Relaxed structures: SnO

Shear strain was applied to SnO between [001] and [010]. The strain is the decrease of the right angle between them, in hundredths of a radian. Only the atoms relaxed in the strained cells.

SnO (Pmn21), relaxed in r2SCAN+D3(BJ) (VASP):
{"group": "Pmn2_1", "cell": {"a": 3.307, "b": 5.743, "c": 4.038}, "sites": [["O", "2a", 0, 0.8939, 0.7793], ["Sn", "2a", 0, 0.2302, 0.997]]}

SnO (Pmn21), +1.8% shear strain between [001] and [010], relaxed in r2SCAN+D3(BJ) (VASP):
{"group": "Pm", "cell": {"a": 4.044, "b": 3.306, "c": 5.742, "beta": 91.03}, "sites": [["O", "1a", 0.7813, 0, 0.1057], ["O", "1b", 0.277, 0.5, 0.8939], ["Sn", "1a", 0.9921, 0, 0.77], ["Sn", "1b", 0.5022, 0.5, 0.2303]]}

SnO (Pmn21), +1.8% shear strain between [001] and [010], relaxed in rev-vdW-DF2 (VASP):
{"group": "Pm", "cell": {"a": 3.863, "b": 3.365, "c": 5.861, "beta": 91.03}, "sites": [["O", "1a", 0.7962, 0, 0.1153], ["O", "1b", 0.2909, 0.5, 0.8844], ["Sn", "1a", 0.9773, 0, 0.7707], ["Sn", "1b", 0.4882, 0.5, 0.2297]]}

SnO (Pmn21), +3.6% shear strain between [001] and [010], relaxed in r2SCAN+D3(BJ) (VASP):
{"group": "Pm", "cell": {"a": 4.044, "b": 3.306, "c": 5.743, "beta": 92.07}, "sites": [["O", "1a", 0.7837, 0, 0.1057], ["O", "1b", 0.2749, 0.5, 0.8935], ["Sn", "1a", 0.9868, 0, 0.7702], ["Sn", "1b", 0.5073, 0.5, 0.2305]]}

SnO (Pmn21), +3.6% shear strain between [001] and [010], relaxed in rev-vdW-DF2 (VASP):
{"group": "Pm", "cell": {"a": 3.863, "b": 3.365, "c": 5.861, "beta": 92.06}, "sites": [["O", "1a", 0.799, 0, 0.1153], ["O", "1b", 0.2884, 0.5, 0.8841], ["Sn", "1a", 0.9716, 0, 0.7708], ["Sn", "1b", 0.4936, 0.5, 0.2298]]}

SnO (Pmn21), +5.4% shear strain between [001] and [010], relaxed in r2SCAN+D3(BJ) (VASP):
{"group": "Pm", "cell": {"a": 4.045, "b": 3.306, "c": 5.744, "beta": 93.1}, "sites": [["O", "1a", 0.786, 0, 0.1058], ["O", "1b", 0.2729, 0.5, 0.8931], ["Sn", "1a", 0.9816, 0, 0.7705], ["Sn", "1b", 0.5122, 0.5, 0.2307]]}

SnO (Pmn21), +5.4% shear strain between [001] and [010], relaxed in rev-vdW-DF2 (VASP):
{"group": "Pm", "cell": {"a": 3.864, "b": 3.365, "c": 5.863, "beta": 93.09}, "sites": [["O", "1a", 0.8018, 0, 0.1155], ["O", "1b", 0.2859, 0.5, 0.8836], ["Sn", "1a", 0.9659, 0, 0.771], ["Sn", "1b", 0.4989, 0.5, 0.2299]]}
